Relaxed structures: SbO2

A uniaxial stress strained SbO2 along [001]. Positive strain is tensile. The atoms and the rest of the lattice relaxed, so that the only stress is the imposed one.

SbO2 (C2/c), -0.8% uniaxial strain along [001], relaxed in PBEsol (VASP):
{"group": "C2/c", "cell": {"a": 12.058, "b": 4.889, "c": 5.353, "beta": 105.22}, "sites": [["O", "8f", 0.0935, 0.4122, 0.4685], ["O", "8f", 0.1879, 0.0586, 0.1649], ["Sb", "4d", 0.25, 0.25, 0.5], ["Sb", "4e", 0, 0.2786, 0.75]]}

SbO2 (C2/c), -0.8% uniaxial strain along [001], relaxed in PBEsol+D3(BJ) (SIESTA):
{"group": "C2/c", "cell": {"a": 12.058, "b": 4.912, "c": 5.294, "beta": 107.55}, "sites": [["O", "8f", 0.0928, 0.4085, 0.472], ["O", "8f", 0.1823, 0.0758, 0.1404], ["Sb", "4d", 0.25, 0.25, 0.5], ["Sb", "4e", 0, 0.26, 0.75]]}

SbO2 (C2/c), +0.8% uniaxial strain along [001], relaxed in PBEsol (VASP):
{"group": "C2/c", "cell": {"a": 12.04, "b": 4.86, "c": 5.439, "beta": 104.61}, "sites": [["O", "8f", 0.0934, 0.4135, 0.4679], ["O", "8f", 0.1876, 0.0508, 0.1744], ["Sb", "4d", 0.25, 0.25, 0.5], ["Sb", "4e", 0, 0.2798, 0.75]]}

SbO2 (C2/c), +0.8% uniaxial strain along [001], relaxed in PBEsol+D3(BJ) (SIESTA):
{"group": "C2/c", "cell": {"a": 12.025, "b": 4.885, "c": 5.379, "beta": 107.35}, "sites": [["O", "8f", 0.0923, 0.4085, 0.4711], ["O", "8f", 0.1821, 0.0726, 0.146], ["Sb", "4d", 0.25, 0.25, 0.5], ["Sb", "4e", 0, 0.2605, 0.75]]}

SbO2 (C2/c), +1.6% uniaxial strain along [001], relaxed in PBEsol (VASP):
{"group": "C2/c", "cell": {"a": 12.033, "b": 4.845, "c": 5.483, "beta": 104.2}, "sites": [["O", "8f", 0.0936, 0.4146, 0.4676], ["O", "8f", 0.1873, 0.0451, 0.1805], ["Sb", "4d", 0.25, 0.25, 0.5], ["Sb", "4e", 0, 0.2803, 0.75]]}

SbO2 (C2/c), +1.6% uniaxial strain along [001], relaxed in PBEsol+D3(BJ) (SIESTA):
{"group": "C2/c", "cell": {"a": 12.011, "b": 4.869, "c": 5.421, "beta": 107.23}, "sites": [["O", "8f", 0.0921, 0.4086, 0.4706], ["O", "8f", 0.1819, 0.0707, 0.1491], ["Sb", "4d", 0.25, 0.25, 0.5], ["Sb", "4e", 0, 0.2607, 0.75]]}

SbO2 (C2/c), +1.6% uniaxial strain along [001], other dimensions held, relaxed in PBEsol (VASP):
{"group": "C2/c", "cell": {"a": 12.061, "b": 4.874, "c": 5.483, "beta": 105.17}, "sites": [["O", "8f", 0.0933, 0.4125, 0.4678], ["O", "8f", 0.1878, 0.0485, 0.176], ["Sb", "4d", 0.25, 0.25, 0.5], ["Sb", "4e", 0, 0.2816, 0.75]]}

SbO2 (C2/c), +1.6% uniaxial strain along [001], other dimensions held, relaxed in PBEsol+D3(BJ) (SIESTA):
{"group": "C2/c", "cell": {"a": 12.056, "b": 4.898, "c": 5.422, "beta": 107.66}, "sites": [["O", "8f", 0.0923, 0.4082, 0.4713], ["O", "8f", 0.1821, 0.0704, 0.1483], ["Sb", "4d", 0.25, 0.25, 0.5], ["Sb", "4e", 0, 0.2625, 0.75]]}
